Relaxed structures: Sc2IrNi3

In Sc2IrNi3, every Sc atom was replaced by Zr or Lu. Each began in the structure of Sc2IrNi3, and the atoms and the lattice relaxed within its symmetry.

Sc2IrNi3 (R-3m), relaxed in LDA (VASP):
{"group": "R-3m", "cell": {"a": 4.769, "c": 12.412}, "sites": [["Ir", "3a", 0, 0, 0], ["Ni", "9d", 0, 0.5, 0.5], ["Sc", "6c", 0, 0, 0.3774]]}

Zr2IrNi3 (R-3m), relaxed in LDA (VASP):
{"group": "R-3m", "cell": {"a": 4.831, "c": 12.418}, "sites": [["Ir", "3a", 0, 0, 0], ["Ni", "9d", 0, 0.5, 0.5], ["Zr", "6c", 0, 0, 0.3771]]}

Zr2IrNi3 (R-3m), relaxed in HSE06 (our DFT code):
{"group": "R-3m", "cell": {"a": 4.86, "c": 12.723}, "sites": [["Ir", "3a", 0, 0, 0], ["Ni", "9d", 0, 0.5, 0.5], ["Zr", "6c", 0, 0, 0.3794]]}

Lu2IrNi3 (R-3m), relaxed in PBEsol (our DFT code):
{"group": "R-3m", "cell": {"a": 4.933, "c": 12.668}, "sites": [["Ir", "3a", 0, 0, 0], ["Lu", "6c", 0, 0, 0.3769], ["Ni", "9d", 0, 0.5, 0.5]]}

Lu2IrNi3 (R-3m), relaxed in LDA (VASP):
{"group": "R-3m", "cell": {"a": 4.886, "c": 12.579}, "sites": [["Ir", "3a", 0, 0, 0], ["Lu", "6c", 0, 0, 0.3773], ["Ni", "9d", 0, 0.5, 0.5]]}

Lu2IrNi3 (R-3m), relaxed in HSE06 (our DFT code):
{"group": "R-3m", "cell": {"a": 4.955, "c": 12.909}, "sites": [["Ir", "3a", 0, 0, 0], ["Lu", "6c", 0, 0, 0.3781], ["Ni", "9d", 0, 0.5, 0.5]]}

Lu2IrNi3 (R-3m), held on the lattice of Sc2IrNi3, relaxed in r2SCAN (our DFT code):
{"group": "R-3m", "cell": {"a": 4.836, "c": 12.592}, "sites": [["Ir", "3a", 0, 0, 0], ["Lu", "6c", 0, 0, 0.3779], ["Ni", "9d", 0, 0.5, 0.5]]}

Lu2IrNi3 (R-3m), held on the lattice of Sc2IrNi3, relaxed in PBEsol (our DFT code):
{"group": "R-3m", "cell": {"a": 4.817, "c": 12.488}, "sites": [["Ir", "3a", 0, 0, 0], ["Lu", "6c", 0, 0, 0.3775], ["Ni", "9d", 0, 0.5, 0.5]]}

Lu2IrNi3 (R-3m), held on the lattice of Sc2IrNi3, relaxed in LDA (VASP):
{"group": "R-3m", "cell": {"a": 4.769, "c": 12.412}, "sites": [["Ir", "3a", 0, 0, 0], ["Lu", "6c", 0, 0, 0.378], ["Ni", "9d", 0, 0.5, 0.5]]}

Lu2IrNi3 (R-3m), held on the lattice of Sc2IrNi3, relaxed in HSE06 (our DFT code):
{"group": "R-3m", "cell": {"a": 4.817, "c": 12.707}, "sites": [["Ir", "3a", 0, 0, 0], ["Lu", "6c", 0, 0, 0.379], ["Ni", "9d", 0, 0.5, 0.5]]}
